Relaxed structures: YbHg2

The outermost plane of Hg on both faces of a (11-20) film of YbHg2 was replaced by Mg, Ag or Au. The film has 12 atoms in its cell. They relaxed, at the in-plane lattice that an earlier step gave it.

A (11-20) film of YbHg2, about 10 Å thick, relaxed in PBEsol:
12
Lattice="3.3913 0 0 0 8.4529 0 0 0 20.3002" pbc="T T F"
Hg 1.696 1.449 6.307
Hg 1.696 7.004 6.307
Yb 0 4.226 6.688
Yb 0 0 8.754
Hg 1.696 2.806 8.94
Hg 1.696 5.647 8.94
Hg 1.696 1.42 11.36
Hg 1.696 7.032 11.36
Yb 0 4.226 11.546
Yb 0 0 13.612
Hg 1.696 2.777 13.993
Hg 1.696 5.676 13.993

A (11-20) film of YbHg2, about 10 Å thick, with Mg for the outermost Hg, relaxed in PBEsol:
12
Lattice="3.3913 0 0 0 8.4529 0 0 0 20.6863" pbc="T T F"
Mg 1.696 1.432 6.5
Mg 1.696 7.021 6.5
Yb 0 4.226 6.95
Hg 1.696 2.715 9.035
Hg 1.696 5.737 9.035
Yb 0 0 9.295
Yb 0 4.226 11.391
Hg 1.696 1.511 11.651
Hg 1.696 6.942 11.651
Yb 0 0 13.736
Mg 1.696 2.794 14.186
Mg 1.696 5.659 14.186

A (11-20) film of YbHg2, about 10 Å thick, with Ag for the outermost Hg, relaxed in PBEsol:
12
Lattice="3.3913 0 0 0 8.4529 0 0 0 20.6863" pbc="T T F"
Ag 1.696 1.379 6.734
Ag 1.696 7.073 6.734
Yb 0 4.226 6.91
Yb 0 0 9.06
Hg 1.696 2.793 9.116
Hg 1.696 5.659 9.116
Hg 1.696 1.433 11.57
Yb 0 4.226 11.626
Hg 1.696 7.02 11.57
Yb 0 0 13.776
Ag 1.696 2.847 13.952
Ag 1.696 5.606 13.952

A (11-20) film of YbHg2, about 10 Å thick, with Au for the outermost Hg, relaxed in PBEsol:
12
Lattice="3.3913 0 0 0 8.4529 0 0 0 20.6863" pbc="T T F"
Au 1.696 1.41 6.764
Au 1.696 7.042 6.764
Yb 0 4.226 6.896
Yb 0 0 8.839
Hg 1.696 2.832 9.166
Hg 1.696 5.621 9.166
Hg 1.696 1.395 11.52
Hg 1.696 7.058 11.52
Yb 0 4.226 11.848
Yb 0 0 13.79
Au 1.696 2.816 13.923
Au 1.696 5.637 13.923
